Relaxed structures: GaAlAs2

One point defect at a time was put into GaAlAs2: As-on-Ga antisite; As vacancy (next to 1 Al and 3 Ga); As vacancy (next to 3 Al and 1 Ga). The perfect cell has 28 atoms. Its lattice was held, and the atoms relaxed.

A neutral As-on-Ga antisite in GaAlAs2 (R3m), 28-atom cell, relaxed in PBE (GPAW):
{"group": "R3", "cell": {"a": 10.763, "c": 19.916}, "sites": [["Al", "3a", 0, 0, 0.5709], ["Al", "9b", 0.0486, 0.2403, 0.2388], ["Al", "9b", 0.1424, 0.7152, 0.5698], ["As", "3a", 0, 0, 0.072], ["As", "3a", 0, 0, 0.2053], ["As", "3a", 0, 0, 0.6958], ["As", "9b", 0.0474, 0.2392, 0.3628], ["As", "9b", 0.0484, 0.2385, 0.8642], ["As", "9b", 0.1351, 0.7169, 0.6935], ["As", "9b", 0.1437, 0.7148, 0.1962], ["Ga", "9b", 0.0455, 0.2359, 0.7391], ["Ga", "9b", 0.1445, 0.7138, 0.071]]}

A neutral As vacancy (next to 1 Al and 3 Ga) in GaAlAs2 (R3m), 28-atom cell, relaxed in PBE (GPAW):
{"group": "R3", "cell": {"a": 10.763, "c": 19.916}, "sites": [["Al", "3a", 0, 0, 0.1282], ["Al", "9b", 0.0446, 0.2381, 0.8099], ["Al", "9b", 0.1454, 0.7145, 0.1459], ["As", "3a", 0, 0, 0.7698], ["As", "9b", 0.0474, 0.2344, 0.435], ["As", "9b", 0.0549, 0.2478, 0.9348], ["As", "9b", 0.1398, 0.7148, 0.7689], ["As", "9b", 0.1437, 0.7236, 0.2702], ["Ga", "3a", 0, 0, 0.6444], ["Ga", "9b", 0.0387, 0.1991, 0.3079], ["Ga", "9b", 0.1455, 0.7195, 0.6408]]}

A neutral As vacancy (next to 3 Al and 1 Ga) in GaAlAs2 (R3m), 28-atom cell, spin-polarized, relaxed in PBE (GPAW):
{"group": "R3", "cell": {"a": 10.763, "c": 19.916}, "sites": [["Al", "3a", 0, 0, 0.5706], ["Al", "9b", 0.0431, 0.2206, 0.2367], ["Al", "9b", 0.1461, 0.7183, 0.5717], ["As", "3a", 0, 0, 0.695], ["As", "9b", 0.0459, 0.2351, 0.3615], ["As", "9b", 0.0539, 0.2441, 0.8622], ["As", "9b", 0.1413, 0.7188, 0.1966], ["As", "9b", 0.1484, 0.7125, 0.6969], ["Ga", "3a", 0, 0, 0.0921], ["Ga", "9b", 0.051, 0.2405, 0.7356], ["Ga", "9b", 0.1395, 0.713, 0.0706]]}
